Relaxed structures: AlP

In AlP, one P atom in 16 was replaced by S, Ge or As. All runs used one cell of 32 atoms, in which the atoms and the lattice relaxed.

S substituting for P in AlP (F-43m), 1 in 16, relaxed in PBEsol (VASP):
{"group": "I-43m", "cell": {"a": 10.921}, "sites": [["Al", "8c", 0.1287, 0.1287, 0.8713], ["Al", "24g", 0.1245, 0.3743, 0.6257], ["P", "6b", 0, 0, 0.5], ["P", "24g", 0.0013, 0.2495, 0.2495], ["S", "2a", 0, 0, 0]]}

Ge substituting for P in AlP (F-43m), 1 in 16, relaxed in PBEsol (VASP):
{"group": "I-43m", "cell": {"a": 10.977}, "sites": [["Al", "8c", 0.1281, 0.1281, 0.8719], ["Al", "24g", 0.1241, 0.1241, 0.3746], ["Ge", "2a", 0, 0, 0], ["P", "6b", 0, 0, 0.5], ["P", "24g", 0, 0.2515, 0.7485]]}

As substituting for P in AlP (F-43m), 1 in 16, relaxed in PBEsol (VASP):
{"group": "I-43m", "cell": {"a": 10.967}, "sites": [["Al", "8c", 0.1283, 0.1283, 0.8717], ["Al", "24g", 0.1245, 0.1245, 0.3751], ["As", "2a", 0, 0, 0], ["P", "6b", 0, 0, 0.5], ["P", "24g", 0.0001, 0.251, 0.251]]}
